Relaxed structures: GeSe

In GeSe, a fraction x of the Ge atoms was replaced by Pb. Every composition used one cell of 8 atoms with 4 of these sites, and the atoms and the lattice relaxed.

GeSe (C2/m), relaxed in rVV10 (our DFT code):
{"group": "C2/m", "cell": {"a": 6.686, "b": 3.864, "c": 8.126, "beta": 106.02}, "sites": [["Ge", "4i", 0.1205, 0, 0.3615], ["Se", "4i", 0.1045, 0.5, 0.8123]]}

GeSe (C2/m), relaxed in r2SCAN+rVV10 (our DFT code):
{"group": "C2/m", "cell": {"a": 6.505, "b": 3.76, "c": 8.058, "beta": 105.7}, "sites": [["Ge", "4i", 0.1256, 0, 0.3756], ["Se", "4i", 0.0991, 0.5, 0.7965]]}

PbGe3Se4 (Pm), relaxed in rVV10 (our DFT code):
{"group": "Pm", "cell": {"a": 6.87, "b": 3.953, "c": 8.376, "beta": 105.87}, "sites": [["Ge", "1a", 0.1226, 0, 0.3498], ["Ge", "1b", 0.3786, 0.5, 0.652], ["Ge", "1b", 0.6105, 0.5, 0.3425], ["Pb", "1a", 0.8798, 0, 0.6358], ["Se", "1a", 0.3925, 0, 0.181], ["Se", "1a", 0.5882, 0, 0.8213], ["Se", "1b", 0.13, 0.5, 0.8316], ["Se", "1b", 0.8978, 0.5, 0.1861]]}

PbGe3Se4 (Pm), relaxed in r2SCAN+rVV10 (our DFT code):
{"group": "Pm", "cell": {"a": 6.723, "b": 3.858, "c": 8.298, "beta": 105.5}, "sites": [["Ge", "1a", 0.1298, 0, 0.3629], ["Ge", "1b", 0.373, 0.5, 0.6379], ["Ge", "1b", 0.611, 0.5, 0.3532], ["Pb", "1a", 0.8775, 0, 0.6259], ["Se", "1a", 0.396, 0, 0.1935], ["Se", "1a", 0.5798, 0, 0.8056], ["Se", "1b", 0.1288, 0.5, 0.8189], ["Se", "1b", 0.9041, 0.5, 0.2022]]}

PbGeSe2 (Cm), relaxed in rVV10 (our DFT code):
{"group": "Cm", "cell": {"a": 7.026, "b": 4.058, "c": 8.427, "beta": 106.23}, "sites": [["Ge", "2a", 0.3883, 0.5, 0.6648], ["Pb", "2a", 0.1186, 0, 0.3557], ["Se", "2a", 0.1071, 0.5, 0.8203], ["Se", "2a", 0.386, 0, 0.1591]]}

PbGeSe2 (Cm), relaxed in r2SCAN+rVV10 (our DFT code):
{"group": "Cm", "cell": {"a": 6.856, "b": 3.96, "c": 8.447, "beta": 105.76}, "sites": [["Ge", "2a", 0.1143, 0, 0.3433], ["Pb", "2a", 0.3787, 0.5, 0.636], ["Se", "2a", 0.11, 0.5, 0.8291], ["Se", "2a", 0.397, 0, 0.1916]]}

PbGeSe2 (Cm), relaxed in rev-vdW-DF2 (CP2K):
{"group": "Cm", "cell": {"a": 7.01, "b": 4.048, "c": 8.467, "beta": 106.11}, "sites": [["Ge", "2a", 0.1111, 0, 0.3334], ["Pb", "2a", 0.3821, 0.5, 0.6463], ["Se", "2a", 0.1142, 0.5, 0.8417], ["Se", "2a", 0.3926, 0, 0.1786]]}

PbSe (C2/m), relaxed in rVV10 (our DFT code):
{"group": "C2/m", "cell": {"a": 7.356, "b": 4.25, "c": 8.674, "beta": 106.56}, "sites": [["Pb", "4i", 0.1107, 0, 0.3322], ["Se", "4i", 0.1157, 0.5, 0.8459]]}

PbSe (C2/m), relaxed in LDA (VASP):
{"group": "C2/m", "cell": {"a": 7.164, "b": 4.137, "c": 8.164, "beta": 107.11}, "sites": [["Pb", "4i", 0.1118, 0, 0.3344], ["Se", "4i", 0.1173, 0.5, 0.8518]]}

PbSe (C2/m), relaxed in r2SCAN+rVV10 (our DFT code):
{"group": "C2/m", "cell": {"a": 7.156, "b": 4.133, "c": 8.918, "beta": 105.56}, "sites": [["Pb", "4i", 0.112, 0, 0.336], ["Se", "4i", 0.1119, 0.5, 0.8352]]}

PbSe (C2/m), relaxed in rev-vdW-DF2 (CP2K):
{"group": "C2/m", "cell": {"a": 7.351, "b": 4.246, "c": 8.822, "beta": 106.21}, "sites": [["Pb", "4i", 0.1092, 0, 0.3276], ["Se", "4i", 0.1161, 0.5, 0.8477]]}
